Relaxed structures: YNbO4

One point defect at a time was put into YNbO4: O vacancy (4-fold site); Y vacancy; Y-on-Nb antisite. The perfect cell has 24 atoms. Its lattice was held, and the atoms relaxed.

A neutral O vacancy (4-fold site) in YNbO4 (C2/c), 24-atom cell, relaxed in r2SCAN (VASP):
23
Lattice="0.1467 -5.4916 3.7986 0.1467 5.4916 3.7986 -7.0802 0 -0.0042" pbc="T T T"
O -2.548 -0.365 0.807
Nb -4.419 1.15 0.942
O -6.242 -0.337 1.086
O -4.612 -2.228 2.482
O -1.144 3.206 2.527
Nb -6.078 -1.159 2.814
Y -6.085 4.07 2.819
Y -2.501 -1.445 2.867
O -0.87 0.347 3.02
O -0.434 -2.303 3.224
O -3.975 3.136 3.168
O -2.816 -3.211 4.425
O -6.36 2.333 4.45
O -5.792 -0.338 4.529
Nb -0.708 1.184 4.747
Y -0.726 -4.067 4.757
Y -4.253 1.431 4.76
O -2.62 -0.343 4.888
O -5.691 -3.211 5.132
O -2.136 2.301 5.094
O -0.5 0.348 6.46
Nb -2.442 -1.158 6.645
O -4.287 0.316 6.786

A neutral O vacancy (4-fold site) in YNbO4 (C2/c), 24-atom cell, relaxed in PBEsol (Quantum ESPRESSO):
23
Lattice="0.1521 -5.454 3.8006 0.1521 5.454 3.8006 -6.9962 0 -0.0175" pbc="T T T"
O -2.539 -0.353 0.827
Nb -4.364 1.118 0.924
O -6.142 -0.332 1.058
O -4.555 -2.218 2.472
O -1.13 3.176 2.515
Nb -6.007 -1.131 2.806
Y -6.01 4.032 2.811
Y -2.467 -1.437 2.864
O -0.833 0.332 3
O -0.424 -2.298 3.238
O -3.919 3.112 3.17
O -2.781 -3.18 4.417
O -6.282 2.32 4.433
O -5.736 -0.327 4.539
Y -4.194 1.431 4.744
Y -0.711 -4.036 4.764
Nb -0.693 1.144 4.75
O -2.556 -0.325 4.868
O -5.609 -3.187 5.13
O -2.095 2.292 5.098
O -0.504 0.334 6.487
Nb -2.398 -1.12 6.646
O -4.207 0.31 6.759

A neutral Y-on-Nb antisite in YNbO4 (C2/c), 24-atom cell, spin-polarized, relaxed in r2SCAN (VASP):
24
Lattice="0.1467 -5.4916 3.7986 0.1467 5.4916 3.7986 -7.0802 0 -0.0042" pbc="T T T"
O -2.467 -0.381 0.803
O -6.265 -0.155 0.947
Nb -4.575 1.157 0.916
Y -0.934 1.366 0.961
O -1.138 3.158 2.474
O -4.408 -2.556 2.582
O -4.232 0.353 2.623
Y -2.545 -1.371 2.847
Y -6.085 -1.187 2.845
O -0.682 -2.556 3.112
O -0.858 0.353 3.072
O -3.952 3.158 3.221
O -2.977 -3.155 4.382
O -6.261 2.454 4.537
O -5.906 -0.155 4.744
Y -4.156 1.366 4.733
Nb -0.515 1.157 4.778
O -2.624 -0.381 4.892
O -5.763 -3.037 4.952
O -1.966 2.337 5.112
O -0.624 0.297 6.493
Y -5.938 -1.364 6.644
Nb -2.398 -1.157 6.646
O -4.173 0.297 6.799

A neutral Y-on-Nb antisite in YNbO4 (C2/c), 24-atom cell, spin-polarized, relaxed in PBEsol (Quantum ESPRESSO):
24
Lattice="0.1521 -5.454 3.8006 0.1521 5.454 3.8006 -6.9962 0 -0.0175" pbc="T T T"
O -2.474 -0.353 0.808
O -6.172 -0.16 0.926
Nb -4.484 1.13 0.918
Y -0.898 1.375 0.958
O -1.11 3.138 2.476
O -4.365 -2.552 2.58
O -4.179 0.344 2.637
Y -2.509 -1.394 2.844
Y -6.008 -1.185 2.835
O -0.654 -2.552 3.107
O -0.84 0.344 3.051
O -3.909 3.138 3.212
O -2.895 -3.116 4.435
O -6.203 2.431 4.498
O -5.843 -0.16 4.745
Y -4.121 1.375 4.73
Nb -0.535 1.13 4.77
O -2.545 -0.353 4.88
O -5.66 -3.023 4.973
O -1.971 2.338 5.054
O -0.623 0.295 6.512
Y -5.855 -1.358 6.636
Nb -2.357 -1.124 6.645
O -4.092 0.295 6.777
